Monoclinic Ta3NbW2C6 from first principles

Ta3NbW2C6 was derived from Ta3NbW2N6 (Pm; itself made from TaN by substitution) by replacing N by C.

Method
The geometry is from r2SCAN (VASP, 520 eV cutoff) under symmetry constraints. Values from PBEsol (VASP) and the machine-learned potential PET-OMat-S follow a separate relaxation.

Computing times, on virtual CPUs of a shared server
Method | k-points | Work | Runs | Total CPU time
r2SCAN (VASP) | 5×9×4 or 5×11×4 | 4 cells of 12 atoms, relaxed | 23 | 2.7 h
PBEsol (VASP) | 5×9×4 or 5×11×4 | 4 cells of 12 atoms, relaxed | 25 | 95 min
rSCAN (VASP) | 5×9×4 or 5×11×4 | 4 cells of 12 atoms, fixed geometry | 13 | 47 min
PET-OMat-S | n/a | 4 cells of 12 atoms, relaxed, some with phonons and elastic constants | 288 | 1.2 min
This crystal was computed as one of a series. A total includes any relaxation, mostly from another method's geometry, and further runs for band edges, spin states, other properties or references, whose cells and meshes can differ.

The density of states is a broadened average over interpolated bands, and can be 20% or more from the value at the Fermi level itself. The formation energy's elemental references include diamond-cubic C.

Properties
Method | Formation energy (eV/atom) | Volume per atom (Å³) | Bulk modulus (GPa) | Density of states within 0.4 eV of E_F (states/eV per atom)
r2SCAN | −0.246 | 11.18 | n/a | 0.53
PBEsol | −0.226 | 10.98 | n/a | 0.58
PET-OMat-S | −0.219 | 11.25 | 306 | n/a

It has no band gap in r2SCAN, and the states at the Fermi level are mainly Ta d and W d.

Stability
At 0 K, PET-OMat-S finds no imaginary vibration in a supercell of 24 atoms.

Structure
data_Ta3NbW2C6
_symmetry_space_group_name_H-M 'Pm'
_symmetry_Int_Tables_number 6
_cell_length_a 5.994
_cell_length_b 2.86
_cell_length_c 7.967
_cell_angle_alpha 90
_cell_angle_beta 100.84
_cell_angle_gamma 90
loop_
_atom_site_label
_atom_site_fract_x
_atom_site_fract_y
_atom_site_fract_z
C1 0.9449 0 0.7794
C2 0.4443 0 0.7774
C3 0.6096 0 0.4384
C4 0.1095 0 0.4384
C5 0.2782 0 0.1184
C6 0.7808 0 0.1184
Nb1 0.5014 0.5 0.0053
Ta1 0.0014 0.5 0.0056
Ta2 0.665 0.5 0.6605
Ta3 0.1654 0.5 0.6605
W1 0.3329 0.5 0.3322
W2 0.8332 0.5 0.3322